LuAl2GaN4 (Pmm2)

LuAl2GaN4 was built from YIn2GaN4 (Pmm2; itself made from GaAlN2 by substitution) by replacing In by Al, then replacing Y by Lu.

r2SCAN: meta-GGA DFT (our DFT code), gave the structure
HSE06: hybrid DFT (VASP), at the r2SCAN geometry
PBEsol: plane-wave DFT (our DFT code), relaxed for itself
PET-MAD-S 1.6: machine-learned potential, relaxed for itself

Computing times, on virtual CPUs of a shared Intel Xeon server
Method | k-points | One run
r2SCAN (our DFT code) | 8×4×6 | 2.8 min on 1 CPU
PBEsol (our DFT code) | 8×4×6 | 63 s on 1 CPU
rMS-RPBEl (VASP) | 8×4×6 | not given
r2SCAN+D3(BJ) (our DFT code) | 8×4×6 | 5.8 min on 2 CPUs
HSE06 (VASP) | 4×2×3 | not given
r2SCANh (our DFT code) | 4×2×3 | 1.8 min on 1 CPU
PET-MAD-S 1.6 | n/a | under 1 s on 1 CPU
One run is the wall time to compute the 8-atom cell from scratch, at fixed geometry with those k-points, plus any analysis of its bands, orbitals and charges, which differs between methods.

The crystal is orthorhombic (Pmm2). Its primitive cell in extended XYZ format, in Å:
8
Lattice="3.2383 0 0 0 6.5445 0 0 0 4.5473" pbc="T T T"
N 0 1.503 1.255
N 1.619 0 3.423
N 0 5.042 1.255
N 1.619 3.272 3.142
Ga 0 0 0.026
Lu 0 3.272 4.546
Al 1.619 1.554 2.271
Al 1.619 4.991 2.271

Lu has 4 N at 2.14 to 2.17 Å; Al has 4 N at 1.91 to 1.93 Å; Ga has 4 N at 1.94 to 1.99 Å.

Band gap (eV): r2SCAN gives 2.69, HSE06 gives 3.41, PBEsol gives 2.18
Formation energy (eV/atom): r2SCAN gives −1.304, PBEsol gives −1.176, PET-MAD-S 1.6 gives −1.340
Volume per atom (Å³): r2SCAN gives 12.05, PBEsol gives 12.03, PET-MAD-S 1.6 gives 11.99
Mean static permittivity: r2SCAN gives 9.6, PBEsol gives 10.2
Bulk modulus (GPa): PBEsol gives 172, PET-MAD-S 1.6 gives 180
Harmonic-mean electron mass (m_e): r2SCAN gives 0.477, PBEsol gives 0.454
Harmonic-mean hole mass (m_e): r2SCAN gives 1.79, PBEsol gives 1.71
Mean electronic permittivity: r2SCAN gives 5.24, PBEsol gives 5.76

In r2SCAN the gap is indirect; the valence edge is mainly N p.

At 0 K, r2SCAN finds no imaginary vibration at the zone centre.